In3GaS4 (R3m)

This crystal was built from In3GaSe4 (R3m; itself made from InSe by substitution) by replacing Se by S.

Method
The DFT code relaxed the cell in r2SCAN+D3(BJ), with the DFT code's soft PAW datasets, plane waves to 500 eV, Gaussian smearing of 0.02 eV. A copy was also relaxed with the hybrid HSE06+D3(BJ) and rVV10.

Computing times, on virtual CPUs of a shared Intel Xeon server
Method | k-points | One run
r2SCAN+D3(BJ) | 7×7×7 | 4.1 min on 1 CPU
rVV10 | 7×7×7 | 3 min on 1 CPU
RS-DDH | 4×4×4 | 2.5 min on 2 CPUs
HSE06+D3(BJ) | 4×4×4 | 2.6 min on 2 CPUs
One run is the wall time to compute the 8-atom cell from scratch, at fixed geometry with those k-points, plus any analysis of its bands, orbitals and charges, which differs between methods. One run of RS-DDH leaves out the run for its permittivity. Semilocal runs correct the energies, forces and stresses of HSE06+D3(BJ) for a coarse k-mesh, and a single run's time leaves them out.

The formation energy's elemental references include the S8 molecule. HSE06+D3(BJ): In tests on layered crystals, this functional made a layer's own lattice about 1% too small, and put the layers about 3% too close. The HSE06+D3(BJ) k-mesh is coarse, which can put its gap about 0.05 eV off.

Structure
The crystal is trigonal, R3m (No. 160, hexagonal axes), with a = 3.793 Å, c = 48.406 Å. Its sites are Ga 3a (0, 0, 0.4993); S 3a (0, 0, 0.3080), 3a (0, 0, 0.4156), 3a (0, 0, 0.8126), 3a (0, 0, 0.9118); In 3a (0, 0, 0.0572), 3a (0, 0, 0.9997), 3a (0, 0, 0.5534).

Properties
Property | Method and value
Band gap (eV) | r2SCAN+D3(BJ) gives 1.27, HSE06+D3(BJ) gives 1.70, rVV10 gives 0.37
Formation energy (eV/atom) | r2SCAN+D3(BJ) gives −0.755, HSE06+D3(BJ) gives −0.720, rVV10 gives −0.629
Volume per atom (Å³) | r2SCAN+D3(BJ) gives 25.13, HSE06+D3(BJ) gives 24.12, rVV10 gives 25.99
Bulk modulus (GPa) | HSE06+D3(BJ) gives 37, rVV10 gives 32
Harmonic-mean electron mass (m_e) | r2SCAN+D3(BJ) gives 0.192, HSE06+D3(BJ) gives 0.186, rVV10 gives 0.101
Harmonic-mean hole mass (m_e) | r2SCAN+D3(BJ) gives 0.39, HSE06+D3(BJ) gives 0.36, rVV10 gives 0.16

In r2SCAN+D3(BJ) the gap is direct; the valence edge is mainly S p; the conduction edge is mainly S s, Ga s and In s.

Stability
At 0 K, r2SCAN+D3(BJ) finds no imaginary vibration at the zone centre.